Computed properties of Ag2YInI6 (R3)

Ag2YInI6 was derived from Na2YInI6 (R3) by replacing Na by Ag.

Method
Structure relaxed by r2SCAN in our DFT code. Relaxed separately: the hybrid HSE06 (VASP), PBEsol (our DFT code) and r2SCAN+rVV10+SOC (our DFT code).

Computing times, on virtual CPUs of a shared AMD EPYC server
Method | k-points | One run
r2SCAN (our DFT code) | 4×4×4 | 96 s on 1 CPU
PBEsol (our DFT code) | 4×4×4 | 45 s on 1 CPU
r2SCAN+rVV10+SOC (our DFT code) | 4×4×4 | 84 s on 4 CPUs
HSE06 (VASP) | 2×2×2 | not given
One run is the wall time to compute the 10-atom cell from scratch, at fixed geometry with those k-points, plus any analysis of its bands, orbitals and charges, which differs between methods. Semilocal runs correct the energies, forces and stresses of HSE06 (VASP) for a coarse k-mesh, and a single run's time leaves them out.

The formation energy's elemental references include the I2 molecule. The HSE06 k-mesh is coarse, which can put its gap about 0.05 eV off.

Structure
Trigonal, R3 (No. 146, hexagonal axes), with a = 7.803 Å, c = 21.630 Å
Ag 3a (0, 0, 0.0090), 3a (0, 0, 0.4940)
Y 3a (0, 0, 0.6736)
In 3a (0, 0, 0.1869)
I 9b (0.0045, 0.3411, 0.0809), 9b (0.0039, 0.6131, 0.2537)

Y has 6 I at 3.04 to 3.06 Å.

Properties
Band gap (eV): r2SCAN gives 2.25, HSE06 gives 2.79, PBEsol gives 1.65, r2SCAN+rVV10+SOC gives 2.09
Formation energy (eV/atom): r2SCAN gives −0.984, HSE06 gives −0.936, PBEsol gives −0.860, r2SCAN+rVV10+SOC gives −1.040
Volume per atom (Å³): r2SCAN gives 38.02, HSE06 gives 38.57, PBEsol gives 35.55, r2SCAN+rVV10+SOC gives 36.75
Bulk modulus (GPa): PBEsol gives 25
Harmonic-mean electron mass (m_e): r2SCAN gives 0.586, HSE06 gives 0.543, PBEsol gives 0.576, r2SCAN+rVV10+SOC gives 0.607
Harmonic-mean hole mass (m_e): r2SCAN gives 1.35, HSE06 gives 1.40, PBEsol gives 1.06, r2SCAN+rVV10+SOC gives 1.35
Mean electronic permittivity: r2SCAN gives 5.26, PBEsol gives 6.49
Shear modulus (GPa): PBEsol gives 6

In r2SCAN the gap is indirect.

Stability
At 0 K, r2SCAN finds a vibration that is very soft or unstable.